Relaxed structures: YAlO3

Biaxial strain was applied to YAlO3 in the (0001) plane. Positive strain is tensile. Indices refer to the conventional cell of the ordered crystal (R-3c). The atoms and the rest of the lattice relaxed, so that the only stress is the imposed one.

YAlO3 (R-3c), relaxed in PBE (SIESTA):
{"group": "R-3c", "cell": {"a": 5.315, "c": 12.784}, "sites": [["Al", "6b", 0, 0, 0], ["O", "18e", 0, 0.4235, 0.75], ["Y", "6a", 0, 0, 0.25]]}

YAlO3 (R-3c), +0.75% biaxial strain in the (0001) plane, relaxed in PBEsol (VASP):
{"group": "R-3c", "cell": {"a": 5.296, "c": 12.549}, "sites": [["Al", "6b", 0, 0, 0], ["O", "18e", 0, 0.4227, 0.75], ["Y", "6a", 0, 0, 0.25]]}

YAlO3 (R-3c), +0.75% biaxial strain in the (0001) plane, relaxed in r2SCAN (VASP):
{"group": "R-3c", "cell": {"a": 5.298, "c": 12.59}, "sites": [["Al", "6b", 0, 0, 0], ["O", "18e", 0, 0.4254, 0.75], ["Y", "6a", 0, 0, 0.25]]}

YAlO3 (R-3c), +1.5% biaxial strain in the (0001) plane, relaxed in PBEsol (VASP):
{"group": "R-3c", "cell": {"a": 5.335, "c": 12.503}, "sites": [["Al", "6b", 0, 0, 0], ["O", "18e", 0, 0.4213, 0.75], ["Y", "6a", 0, 0, 0.25]]}

YAlO3 (R-3c), +1.5% biaxial strain in the (0001) plane, relaxed in r2SCAN (VASP):
{"group": "R-3c", "cell": {"a": 5.338, "c": 12.547}, "sites": [["Al", "6b", 0, 0, 0], ["O", "18e", 0, 0.424, 0.75], ["Y", "6a", 0, 0, 0.25]]}

YAlO3 (R-3c), +2.25% biaxial strain in the (0001) plane, relaxed in PBEsol (VASP):
{"group": "R-3c", "cell": {"a": 5.375, "c": 12.46}, "sites": [["Al", "6b", 0, 0, 0], ["O", "18e", 0, 0.42, 0.75], ["Y", "6a", 0, 0, 0.25]]}

YAlO3 (R-3c), +2.25% biaxial strain in the (0001) plane, relaxed in r2SCAN (VASP):
{"group": "R-3c", "cell": {"a": 5.377, "c": 12.505}, "sites": [["Al", "6b", 0, 0, 0], ["O", "18e", 0, 0.4227, 0.75], ["Y", "6a", 0, 0, 0.25]]}

YAlO3 (R-3c), +2.25% biaxial strain in the (0001) plane, relaxed in PBE (SIESTA):
{"group": "R-3c", "cell": {"a": 5.435, "c": 12.658}, "sites": [["Al", "6b", 0, 0, 0], ["O", "18e", 0, 0.4194, 0.75], ["Y", "6a", 0, 0, 0.25]]}

YAlO3 (R-3c), +2.25% biaxial strain in the (0001) plane, other dimensions held, relaxed in PBEsol (VASP):
{"group": "R-3c", "cell": {"a": 5.375, "c": 12.597}, "sites": [["Al", "6b", 0, 0, 0], ["O", "18e", 0, 0.42, 0.75], ["Y", "6a", 0, 0, 0.25]]}

YAlO3 (R-3c), +2.25% biaxial strain in the (0001) plane, other dimensions held, relaxed in r2SCAN (VASP):
{"group": "R-3c", "cell": {"a": 5.377, "c": 12.635}, "sites": [["Al", "6b", 0, 0, 0], ["O", "18e", 0, 0.4227, 0.75], ["Y", "6a", 0, 0, 0.25]]}
